Relaxed structures: YScIr

Films of YScIr with (10-10) faces were cut to different thicknesses. Each has the bulk's composition, and bare surfaces. Indices refer to the conventional cell of the ordered crystal (P-62m). The in-plane lattice was held at the bulk's, and all atoms relaxed.

YScIr (P-62m), relaxed in PBEsol:
{"group": "P-62m", "cell": {"a": 7.043, "c": 4.42}, "sites": [["Ir", "1a", 0, 0, 0], ["Ir", "2d", "1/3", "2/3", 0.5], ["Sc", "3g", 0, 0.2534, 0.5], ["Y", "3f", 0, 0.5847, 0]]}

YScIr (P-62m), relaxed in r2SCAN+SOC:
{"group": "P-62m", "cell": {"a": 7.144, "c": 4.419}, "sites": [["Ir", "1a", 0, 0, 0], ["Ir", "2d", "1/3", "2/3", 0.5], ["Sc", "3g", 0, 0.2529, 0.5], ["Y", "3f", 0, 0.5854, 0]]}

The (10-10) surface of YScIr (P-62m), 6.1 Å film, relaxed in r2SCAN:
9
Lattice="7.0843 0 0 0 4.5081 0 0 0 18.0658" pbc="T T F"
Y 1.708 0 6.547
Ir 0.137 2.254 7.268
Sc 4.549 2.254 7.443
Ir 3.597 0 9.033
Y 6.478 0 9.033
Sc 1.932 2.254 9.033
Sc 4.549 2.254 10.623
Ir 0.137 2.254 10.798
Y 1.708 0 11.519

The (10-10) surface of YScIr (P-62m), 6.1 Å film, relaxed in PBEsol:
9
Lattice="7.0433 0 0 0 4.4199 0 0 0 18.0658" pbc="T T F"
Y 1.71 0 6.562
Ir 0.133 2.21 7.258
Sc 4.515 2.21 7.457
Ir 3.575 0 9.033
Y 6.455 0 9.033
Sc 1.904 2.21 9.033
Sc 4.515 2.21 10.609
Ir 0.133 2.21 10.808
Y 1.71 0 11.504

The (10-10) surface of YScIr (P-62m), 6.1 Å film, relaxed in r2SCAN+SOC:
9
Lattice="7.1443 0 0 0 4.4194 0 0 0 18.0658" pbc="T T F"
Y 1.705 0 6.51
Ir 0.137 2.21 7.254
Sc 4.589 2.21 7.436
Ir 3.647 0 9.033
Y 6.548 0 9.033
Sc 1.948 2.21 9.033
Sc 4.589 2.21 10.63
Ir 0.137 2.21 10.812
Y 1.705 0 11.555

The (10-10) surface of YScIr (P-62m), 12.2 Å film, relaxed in r2SCAN:
18
Lattice="7.0843 0 0 0 4.5081 0 0 0 24.1651" pbc="T T F"
Y 1.62 0 6.547
Ir 0.045 2.254 7.362
Sc 4.477 2.254 7.353
Ir 3.535 0 8.808
Y 6.472 0 9.082
Sc 1.835 2.254 9.077
Sc 4.561 2.254 10.498
Ir 0.055 2.254 11.22
Y 2.195 0 11.51
Y 5.737 0 12.655
Ir 3.597 2.254 12.945
Sc 1.019 2.254 13.667
Y 2.93 0 15.084
Sc 5.378 2.254 15.088
Ir 7.077 0 15.357
Sc 0.934 2.254 16.812
Ir 3.587 2.254 16.804
Y 5.162 0 17.618

The (10-10) surface of YScIr (P-62m), 12.2 Å film, relaxed in PBEsol:
18
Lattice="7.0433 0 0 0 4.4199 0 0 0 24.1651" pbc="T T F"
Y 1.614 0 6.58
Ir 0.047 2.21 7.385
Sc 4.451 2.21 7.365
Ir 3.518 0 8.826
Y 6.444 0 9.095
Sc 1.827 2.21 9.106
Sc 4.532 2.21 10.488
Ir 0.049 2.21 11.233
Y 2.17 0 11.53
Y 5.692 0 12.635
Ir 3.571 2.21 12.932
Sc 1.01 2.21 13.677
Y 2.922 0 15.07
Sc 5.348 2.21 15.059
Ir 7.04 0 15.339
Sc 0.929 2.21 16.8
Ir 3.568 2.21 16.78
Y 5.136 0 17.585

The (10-10) surface of YScIr (P-62m), 12.2 Å film, relaxed in r2SCAN+SOC:
18
Lattice="7.1443 0 0 0 4.4194 0 0 0 24.1651" pbc="T T F"
Y 1.611 0 6.493
Ir 0.039 2.21 7.32
Sc 4.523 2.21 7.318
Ir 3.575 0 8.791
Sc 1.858 2.21 9.038
Y 6.536 0 9.066
Sc 4.585 2.21 10.482
Ir 0.063 2.21 11.198
Y 2.215 0 11.517
Y 5.787 0 12.649
Ir 3.635 2.21 12.967
Sc 1.013 2.21 13.684
Y 2.964 0 15.099
Sc 5.431 2.21 15.127
Ir 0.002 0 15.374
Sc 0.95 2.21 16.848
Ir 3.612 2.21 16.845
Y 5.183 0 17.672

The (10-10) surface of YScIr (P-62m), 18.3 Å film, relaxed in r2SCAN:
27
Lattice="7.0843 0 0 0 4.5081 0 0 0 30.2645" pbc="T T F"
Y 1.602 0 6.515
Ir 0.034 2.254 7.321
Sc 4.462 2.254 7.341
Ir 3.524 0 8.807
Sc 1.825 2.254 9.039
Y 6.452 0 9.059
Sc 4.517 2.254 10.493
Ir 0.034 2.254 11.115
Y 2.158 0 11.513
Y 5.668 0 12.613
Ir 3.576 2.254 13.022
Sc 0.952 2.254 13.58
Ir 0.033 0 15.132
Y 2.982 0 15.132
Sc 5.304 2.254 15.132
Sc 0.952 2.254 16.684
Ir 3.576 2.254 17.243
Y 5.668 0 17.651
Y 2.158 0 18.751
Ir 0.034 2.254 19.15
Sc 4.517 2.254 19.771
Y 6.452 0 21.205
Sc 1.825 2.254 21.226
Ir 3.524 0 21.458
Ir 0.034 2.254 22.944
Sc 4.462 2.254 22.923
Y 1.602 0 23.749

The (10-10) surface of YScIr (P-62m), 18.3 Å film, relaxed in PBEsol:
27
Lattice="7.0433 0 0 0 4.4199 0 0 0 30.2645" pbc="T T F"
Y 1.6 0 6.569
Ir 0.038 2.21 7.365
Sc 4.438 2.21 7.373
Ir 3.51 0 8.839
Y 6.424 0 9.091
Sc 1.818 2.21 9.087
Sc 4.486 2.21 10.503
Ir 0.026 2.21 11.142
Y 2.137 0 11.55
Y 5.627 0 12.617
Ir 3.554 2.21 13.03
Sc 0.942 2.21 13.597
Ir 0.029 0 15.132
Y 2.973 0 15.132
Sc 5.273 2.21 15.132
Sc 0.942 2.21 16.667
Ir 3.554 2.21 17.235
Y 5.627 0 17.647
Y 2.137 0 18.714
Ir 0.026 2.21 19.122
Sc 4.486 2.21 19.761
Y 6.424 0 21.173
Sc 1.818 2.21 21.177
Ir 3.51 0 21.425
Ir 0.038 2.21 22.9
Sc 4.438 2.21 22.891
Y 1.6 0 23.696

The (10-10) surface of YScIr (P-62m), 18.3 Å film, relaxed in r2SCAN+SOC:
27
Lattice="7.1443 0 0 0 4.4194 0 0 0 30.2645" pbc="T T F"
Y 1.598 0 6.438
Ir 0.034 2.21 7.262
Sc 4.513 2.21 7.277
Ir 3.571 0 8.758
Y 6.52 0 9.02
Sc 1.854 2.21 8.979
Sc 4.548 2.21 10.446
Ir 0.041 2.21 11.076
Y 2.176 0 11.495
Y 5.71 0 12.584
Ir 3.599 2.21 13.007
Sc 0.945 2.21 13.575
Ir 0.021 0 15.132
Y 3.002 0 15.132
Sc 5.347 2.21 15.132
Sc 0.945 2.21 16.689
Ir 3.599 2.21 17.257
Y 5.71 0 17.681
Y 2.176 0 18.769
Ir 0.041 2.21 19.188
Sc 4.548 2.21 19.819
Y 6.52 0 21.244
Sc 1.854 2.21 21.285
Ir 3.571 0 21.506
Ir 0.034 2.21 23.002
Sc 4.513 2.21 22.987
Y 1.598 0 23.826
